Orthorhombic Sr2PbS3 from first principles

Sr2PbS3 was derived from Sr2SnS3 (C2/c) by replacing Sn by Pb.

The geometry is from HSE06 (our DFT code, 420 eV cutoff) under symmetry constraints. Single-point runs followed with G0W0@HSE06 (VASP). Values from r2SCAN (our DFT code) follow a separate relaxation.

Computing times, on virtual CPUs of a shared AMD EPYC server
Method | k-points | One run
HSE06 (our DFT code) | 5×5×3 | 70 s on 4 CPUs
HSE06 (VASP) | 3×3×2 | not given
r2SCAN (our DFT code) | 5×5×3 | 74 s on 1 CPU
GLLB-SC (GPAW) | 5×5×3 | not given
TASK (VASP) | 5×5×3 | not given
DD-r2SCANH (VASP) | 3×3×2 | not given
G0W0@HSE06 (VASP) | 2×2×2 | not given
evGW0@PBEsol (VASP) | 2×2×2 | not given
One run is the wall time to compute the 12-atom cell from scratch, at fixed geometry with those k-points, plus any analysis of its bands, orbitals and charges, which differs between methods. One run of DD-r2SCANH (VASP) leaves out the run for its permittivity. Semilocal runs correct the energies, forces and stresses of HSE06 (VASP) for a coarse k-mesh, and a single run's time leaves them out.

The G0W0@HSE06 gap is rough, as its basis and k-mesh aren't fully converged. Spin-orbit coupling is left out of the properties listed below, though the crystal holds Pb. The formation energy's elemental references include the S8 molecule.

The crystal is orthorhombic (Immm). Its 12-atom cell in POSCAR format:
Sr2PbS3
1.0
6.7392 -3.0006 -0.0002
6.7392 3.0006 -0.0002
-2.687 0 8.0759
S Sr Pb
6 4 2
Direct
0 0 0.75
0 0 0.25
0.6677 0.6677 0.5838
0.3323 0.3323 0.4162
0.3323 0.3323 0.9162
0.6677 0.6677 0.0838
0.1656 0.1656 0.5828
0.8344 0.8344 0.4172
0.8344 0.8344 0.9172
0.1656 0.1656 0.0828
0.5 0.5 0.75
0.5 0.5 0.25

Band gap (eV): HSE06 gives 2.87, G0W0@HSE06 gives 3.24, r2SCAN gives 2.58
Formation energy (eV/atom): HSE06 gives −1.750, r2SCAN gives −1.891
Volume per atom (Å³): HSE06 gives 27.22, r2SCAN gives 27.32
Harmonic-mean electron mass (m_e): HSE06 gives 0.247, r2SCAN gives 0.259
Harmonic-mean hole mass (m_e): HSE06 gives 0.44, r2SCAN gives 0.47

The self-consistent evGW0@PBEsol in the program VASP gives a band gap of 2.94 eV.

At 0 K, PBEsol in our DFT code finds no imaginary vibration at the zone centre.